Relaxed structures: GeS2

The amount of Ir in GeS2 was varied, by putting it in place of one Ge atom (site 1 of 2) in cells of 36 and 18 atoms. In each cell the atoms and the lattice relaxed.

Ir substituting for Ge (site 1 of 2) in GeS2 (Fdd2), 8.33% Ir, spin-polarized, relaxed in HSE06:
36
Lattice="-0.0693 -0.1433 -8.5381 10.7816 -0.1579 0.0918 -5.2295 -11.42 -0.2502" pbc="T T T"
S -1.619 -8.655 -8.601
Ge -3.827 -8.393 -8.347
S 6.395 -6.457 -7.839
S -0.808 -5.14 -7.707
S -0.045 -1.733 -7.742
S 6.006 -10.234 -7.196
S 4.416 -3.05 -6.564
Ge -1.085 -8.904 -6.458
Ge 8.142 -5.895 -6.543
S 1.116 -8.545 -6.435
Ge 6.622 -2.767 -6.392
S -1.646 -10.954 -5.801
S 7.167 -0.747 -5.61
S -2.246 -7.447 -5.229
S 7.551 -4.311 -5.087
S 1.6 -3.128 -4.583
Ge 3.806 -3.331 -4.449
Ge 5.369 -0.216 -4.404
Ge 1.561 -8.47 -4.257
S 3.783 -8.739 -4.238
S 4.384 -5.373 -3.771
S 0.844 -6.57 -3.358
S 0.596 -10.097 -3.095
S 4.808 -1.903 -3.068
Ge 2.698 -5.803 -2.394
Ge 1.065 -2.782 -2.441
S -1.097 -3.254 -2.349
S 1.465 -0.621 -2.171
Ge 4.129 -8.923 -2.053
S 6.405 -9.175 -1.804
S 3.748 -10.917 -1.159
S 2.263 -4.076 -1.074
S 3.333 -7.278 -0.833
Ir -4.897 -11.081 -0.749
Ge -1.313 -3.048 -0.135
S 7.261 -2.801 0.012

Ir substituting for Ge (site 1 of 2) in GeS2 (Fdd2), 8.33% Ir, spin-polarized, relaxed in PBEsol:
36
Lattice="-0.0637 -0.1615 -8.2135 10.8022 -0.178 0.081 -5.2169 -11.3345 -0.2633" pbc="T T T"
Ge 6.93 -8.468 -7.978
S 6.383 -6.357 -7.579
S -0.754 -5.159 -7.363
S 0.078 -1.771 -7.416
S 6.055 -10.193 -6.888
S 4.491 -3.017 -6.412
Ge -1.142 -8.87 -6.259
S 1.058 -8.515 -6.3
Ge 8.155 -5.874 -6.268
Ge 6.691 -2.743 -6.152
S -1.68 -10.94 -5.622
S 7.204 -0.702 -5.392
S -2.299 -7.447 -4.969
S 7.569 -4.287 -4.797
S 1.67 -3.152 -4.5
Ge 3.872 -3.35 -4.305
S 3.734 -8.669 -4.194
Ge 5.361 -0.225 -4.213
Ge 1.513 -8.397 -4.126
S 4.436 -5.41 -3.655
S 0.814 -6.478 -3.246
S 0.572 -10.009 -2.908
S 4.828 -1.929 -2.872
S -1.022 -3.245 -2.35
Ge 1.146 -2.778 -2.357
Ge 2.714 -5.792 -2.288
S 1.551 -0.602 -2.122
Ge 4.094 -8.912 -2.012
S 6.385 -9.139 -1.83
S 3.788 -10.941 -1.138
S 2.306 -4.066 -0.945
Ir -4.854 -11.007 -0.748
S 3.313 -7.294 -0.729
S -1.606 -8.387 -0.179
Ge -1.232 -3.048 -0.132
S 7.366 -2.785 -0.062

Ir substituting for Ge (site 1 of 2) in GeS2 (Fdd2), 8.33% Ir, spin-polarized, relaxed in r2SCAN:
36
Lattice="-0.0667 -0.1567 -8.2606 10.8998 -0.1616 0.0843 -5.2823 -11.3949 -0.2584" pbc="T T T"
S -1.719 -8.645 -8.411
Ge 6.98 -8.516 -8.021
S 6.461 -6.409 -7.602
S -0.81 -5.169 -7.428
S -0.028 -1.747 -7.422
S 6.048 -10.187 -6.918
S 4.541 -3.06 -6.433
Ge -1.153 -8.906 -6.279
S 1.041 -8.525 -6.319
Ge 8.226 -5.894 -6.299
Ge 6.739 -2.756 -6.204
S -1.666 -10.975 -5.632
S 7.247 -0.722 -5.425
S -2.3 -7.47 -5.001
S 7.644 -4.287 -4.86
S 1.706 -3.126 -4.51
Ge 3.905 -3.347 -4.327
S 3.75 -8.737 -4.209
Ge 1.534 -8.442 -4.153
Ge 5.426 -0.221 -4.229
S 4.454 -5.396 -3.639
S 0.861 -6.522 -3.26
S 0.582 -10.052 -2.945
S 4.885 -1.931 -2.91
Ge 1.148 -2.783 -2.374
Ge 2.737 -5.808 -2.286
S -1.017 -3.243 -2.344
S 1.536 -0.617 -2.098
Ge 4.136 -8.937 -2.031
S 6.421 -9.151 -1.834
S 3.792 -10.948 -1.153
S 2.307 -4.078 -0.967
S 3.351 -7.323 -0.755
Ir -4.954 -11.061 -0.731
Ge -1.276 -3.05 -0.133
S 7.419 -2.785 -0.064

Ir substituting for Ge (site 1 of 2) in GeS2 (Fdd2), 16.7% Ir, spin-polarized, relaxed in HSE06:
18
Lattice="5.2495 -0.2749 4.3219 5.3625 -0.0213 -4.4558 -0.3582 11.4293 4.0321" pbc="T T T"
S 5.378 1.649 -3.719
S 3.527 2.813 -0.295
Ge 3.635 8.287 0.198
S 4.295 6.257 0.74
S 4.559 10.037 1.16
Ge 4.077 2.503 1.839
S 6.249 2.947 1.818
Ge 2.474 5.544 1.853
S 3.697 0.341 2.209
Ge 1.056 8.735 2.232
S 9.394 8.704 2.387
S 1.436 10.762 3.055
S 2.978 3.869 3.219
S 1.971 7.107 3.401
Ge 6.561 2.824 4.02
S 6.655 8.229 4.38
S 5.978 4.808 4.918
Ir 4.556 10.854 7.882

Ir substituting for Ge (site 1 of 2) in GeS2 (Fdd2), 16.7% Ir, spin-polarized, relaxed in PBEsol:
18
Lattice="5.2614 -0.3177 4.1773 5.3537 -0.0209 -4.2812 -0.3966 11.3717 3.8265" pbc="T T T"
S 5.266 1.663 -3.545
S 3.451 2.788 -0.343
Ge 3.663 8.183 0.14
S 4.322 6.138 0.66
S 4.517 9.977 1.131
S 6.196 2.897 1.668
Ge 4.02 2.468 1.79
Ge 2.48 5.511 1.809
S 3.65 0.282 2.113
Ge 1.097 8.711 2.084
S 9.424 8.63 2.206
S 1.404 10.78 2.875
S 2.983 3.849 3.211
S 2.028 7.13 3.327
Ge 6.501 2.783 3.875
S 6.697 8.067 4.095
S 5.932 4.764 4.789
Ir 4.513 10.757 7.544

Ir substituting for Ge (site 1 of 2) in GeS2 (Fdd2), 16.7% Ir, spin-polarized, relaxed in r2SCAN:
18
Lattice="5.2708 -0.297 4.2328 5.3718 -0.0088 -4.3479 -0.3648 11.4079 3.8953" pbc="T T T"
S 5.366 1.663 -3.57
S 3.479 2.79 -0.336
Ge 3.685 8.243 0.143
S 4.316 6.198 0.678
S 4.596 9.985 1.147
S 6.213 2.911 1.736
Ge 4.037 2.485 1.795
Ge 2.487 5.544 1.825
Ge 1.099 8.746 2.117
S 3.661 0.319 2.18
S 9.46 8.669 2.254
S 1.441 10.796 2.913
S 2.969 3.862 3.194
S 2.027 7.156 3.34
Ge 6.537 2.806 3.937
S 6.73 8.186 4.183
S 5.978 4.8 4.835
Ir 4.57 10.816 7.681
